Relaxed structures: AgAlTe2

Biaxial strain was applied to AgAlTe2 in the (001) plane. Positive strain is tensile. The atoms and the rest of the lattice relaxed, so that the only stress is the imposed one.

AgAlTe2 (I-42d), relaxed in PBE (VASP):
{"group": "I-42d", "cell": {"a": 6.409, "c": 12.244}, "sites": [["Ag", "4a", 0, 0, 0], ["Al", "4b", 0, 0, 0.5], ["Te", "8d", 0.2299, 0.75, 0.625]]}

AgAlTe2 (I-42d), relaxed in rev-vdW-DF2 (CP2K):
{"group": "I-42d", "cell": {"a": 6.413, "c": 12.168}, "sites": [["Ag", "4a", 0, 0, 0], ["Al", "4b", 0, 0, 0.5], ["Te", "8d", 0.2291, 0.75, 0.625]]}

AgAlTe2 (I-42d), -0.8% biaxial strain in the (001) plane, relaxed in PBE (VASP):
{"group": "I-42d", "cell": {"a": 6.357, "c": 12.371}, "sites": [["Ag", "4a", 0, 0, 0], ["Al", "4b", 0, 0, 0.5], ["Te", "8d", 0.2304, 0.75, 0.625]]}

AgAlTe2 (I-42d), -0.8% biaxial strain in the (001) plane, relaxed in rev-vdW-DF2 (CP2K):
{"group": "I-42d", "cell": {"a": 6.362, "c": 12.305}, "sites": [["Ag", "4a", 0, 0, 0], ["Al", "4b", 0, 0, 0.5], ["Te", "8d", 0.2296, 0.75, 0.625]]}

AgAlTe2 (I-42d), +0.8% biaxial strain in the (001) plane, relaxed in PBE (VASP):
{"group": "I-42d", "cell": {"a": 6.46, "c": 12.116}, "sites": [["Ag", "4a", 0, 0, 0], ["Al", "4b", 0, 0, 0.5], ["Te", "8d", 0.2293, 0.75, 0.625]]}

AgAlTe2 (I-42d), +0.8% biaxial strain in the (001) plane, relaxed in rev-vdW-DF2 (CP2K):
{"group": "I-42d", "cell": {"a": 6.464, "c": 12.03}, "sites": [["Ag", "4a", 0, 0, 0], ["Al", "4b", 0, 0, 0.5], ["Te", "8d", 0.2286, 0.75, 0.625]]}

AgAlTe2 (I-42d), +1.6% biaxial strain in the (001) plane, relaxed in PBE (VASP):
{"group": "I-42d", "cell": {"a": 6.511, "c": 11.987}, "sites": [["Ag", "4a", 0, 0, 0], ["Al", "4b", 0, 0, 0.5], ["Te", "8d", 0.2287, 0.75, 0.625]]}

AgAlTe2 (I-42d), +1.6% biaxial strain in the (001) plane, relaxed in rev-vdW-DF2 (CP2K):
{"group": "I-42d", "cell": {"a": 6.516, "c": 11.889}, "sites": [["Ag", "4a", 0, 0, 0], ["Al", "4b", 0, 0, 0.5], ["Te", "8d", 0.228, 0.75, 0.625]]}

AgAlTe2 (I-42d), +1.6% biaxial strain in the (001) plane, other dimensions held, relaxed in PBE (VASP):
{"group": "I-42d", "cell": {"a": 6.511, "c": 12.244}, "sites": [["Ag", "4a", 0, 0, 0], ["Al", "4b", 0, 0, 0.5], ["Te", "8d", 0.2283, 0.75, 0.625]]}

AgAlTe2 (I-42d), +1.6% biaxial strain in the (001) plane, other dimensions held, relaxed in rev-vdW-DF2 (CP2K):
{"group": "I-42d", "cell": {"a": 6.516, "c": 12.168}, "sites": [["Ag", "4a", 0, 0, 0], ["Al", "4b", 0, 0, 0.5], ["Te", "8d", 0.2278, 0.75, 0.625]]}
